Orthorhombic Zr3TaCN3 from first principles

Zr3TaCN3 was derived from Zr3NbCN3 (Amm2; itself made from ZrN by substitution) by replacing Nb by Ta.

Method
We optimised the atoms and lattice with plane-wave r2SCAN in our DFT code, keeping the symmetry. We then ran the hybrid HSE06 (our DFT code) and the hybrid HSE12s+SOC (our DFT code) on the result. For comparison we relaxed it with PBEsol (our DFT code).

Computing times, on virtual CPUs of a shared AMD EPYC server
Method | k-points | One run
r2SCAN (our DFT code) | 12×7×7 | 1.8 min on 1 CPU
PBEsol (our DFT code) | 12×7×7 | 52 s on 1 CPU
rMS-RPBEl (VASP) | 12×7×7 | not given
r2SCAN+SOC (our DFT code) | 12×7×7 | 3.8 min on 8 CPUs
HSE06 (our DFT code) | 10×6×6 | 1.7 min on 4 CPUs
HSE12s+SOC (our DFT code) | 10×6×6 | 6.5 min on 12 CPUs
One run is the wall time to compute the 8-atom cell from scratch, at fixed geometry with those k-points, plus any analysis of its bands, orbitals and charges, which differs between methods.

The formation energy's elemental references include diamond-cubic C. HSE06 tends to make a metal's bands too wide and its moments too large, so a GGA is often nearer to measurement. HSE12s+SOC tends to make a metal's bands too wide and its moments too large, so a GGA is often nearer to measurement. HSE12s is a refit of the screened hybrid HSE06, with more exact exchange of half the range. The density of states is a broadened average over interpolated bands, and can be 20% or more from the value at the Fermi level itself. A review of the runs doubts the density of states from HSE06 (our DFT code) and HSE12s+SOC (our DFT code), as the k-mesh, or the interpolation on it, may be too coarse.

Structure
The crystal is orthorhombic (Amm2). Its primitive cell in POSCAR format:
Zr3TaCN3
1.0
3.2246 0 0
0 3.2313 4.5646
0 -3.2313 4.5646
C N Zr Ta
1 3 3 1
Direct
0 0.0047 0.0047
0 0.4951 0.4951
0.5 0.4903 0.0109
0.5 0.0109 0.4903
0 0.7566 0.7566
0.5 0.2495 0.7524
0.5 0.7524 0.2495
0 0.2404 0.2404

Stability
At 0 K, the machine-learned potential PET-MAD-S 1.6 finds a vibration that is very soft or unstable.

Properties
Property | Method and value
Formation energy (eV/atom) | r2SCAN gives −1.555, PBEsol gives −1.531
Volume per atom (Å³) | r2SCAN gives 11.89, PBEsol gives 11.63
Bulk modulus (GPa) | PBEsol gives 278
Density of states at E_F (states/eV per atom) | r2SCAN gives 0.31, HSE06 gives 0.24, PBEsol gives 0.32, HSE12s+SOC gives 0.24
Shear modulus (GPa) | PBEsol gives 174
Debye temperature from elasticity (K) | PBEsol gives 638
Highest phonon at Γ (cm⁻¹) | PBEsol gives 639

It has no band gap in r2SCAN, and the states at the Fermi level are mainly Zr d and Ta d. It has none in HSE06 or HSE12s+SOC either.